MnGeCl4 (C2/m)

The starting structure is a calculated one from the Alexandria database (agm005738364).

Our DFT code relaxed the cell in r2SCAN+rVV10, with our DFT code's soft PAW datasets, plane waves to 500 eV, Gaussian smearing of 0.02 eV. That geometry also served for the hybrid HSE06 (our DFT code). A copy was also relaxed with rVV10 (our DFT code).

Computing times, on virtual CPUs of a shared AMD EPYC server
Method | k-points | One run
r2SCAN+rVV10 (our DFT code) | 7×7×4 | 92 s on 1 CPU
r2SCAN+rVV10 (VASP) | 7×7×4 | not given
rVV10 (our DFT code) | 7×7×4 | 53 s on 1 CPU
MS0 (VASP) | 7×7×4 | not given
r2SCAN+rVV10 (our DFT code, second run) | 7×7×4 | 1.9 min on 2 CPUs
HSE06 (our DFT code) | 4×4×3 | 46 s on 2 CPUs
PBEsol+DMFT (w2dynamics) | 10×10×6 | not given
One run is the wall time to compute the 6-atom cell from scratch, at fixed geometry with those k-points, plus any analysis of its bands, orbitals and charges, which differs between methods. Semilocal runs correct the energies, forces and stresses of HSE06 (our DFT code) for a coarse k-mesh, and a single run's time leaves them out. DMFT's k-points and times are for primitive cells, which can have fewer atoms, and one run covers its bands and all the iterations of its loop.

The formation energy's elemental references include antiferromagnetic fcc Mn. The HSE06 k-mesh is coarse, which can put its gap about 0.05 eV off. Bulk MnGeCl4 was computed with parallel spins. At its relaxed geometry under rVV10, the lower of two antiparallel starts ends within 15 meV per magnetic atom, so the true order is left open.

Band gap (eV): r2SCAN+rVV10 gives 3.12, HSE06 gives 3.98, rVV10 gives 1.82
Formation energy (eV/atom): r2SCAN+rVV10 gives −1.277, rVV10 gives −1.116
Spin moment per atom (μB): r2SCAN+rVV10 gives 0.83, HSE06 gives 0.83, rVV10 gives 0.83
Volume per atom (Å³): r2SCAN+rVV10 gives 23.94, rVV10 gives 24.37
Bulk modulus (GPa): rVV10 gives 24

In r2SCAN+rVV10 the valence edge is mainly Cl p and Mn d; the conduction edge is mainly Mn d. Local-orbital LDA in the program SIESTA disagrees on the volume per atom, giving 22.02 Å³. Dynamical mean-field theory (PBEsol+DMFT in w2dynamics; U = 6.8 eV and J = 0.76 eV on Mn d; a static U of 4 eV on Cl p) describes the paramagnet at 600 K. Such results depend on U and J, and a gap is typically 0.6 eV off. The paramagnet is an insulator, whose states are 24% Mn d just below the gap and 0% just above. It has a gap of about 3.8 eV and unscreened d moments of up to 4.9 μB.

At 0 K, rVV10 finds no imaginary vibration at the zone centre.

The crystal is monoclinic (C2/m). Its primitive cell in extended XYZ format, in Å:
6
Lattice="5.8964 -1.8754 0.0173 5.8964 1.8754 0.0173 -1.2752 0 6.4913" pbc="T T T"
Cl 1.012 0 2.322
Cl 9.506 0 4.204
Cl 4.339 0 0.759
Cl 6.178 0 5.767
Mn 0 0 0
Ge 5.259 0 3.263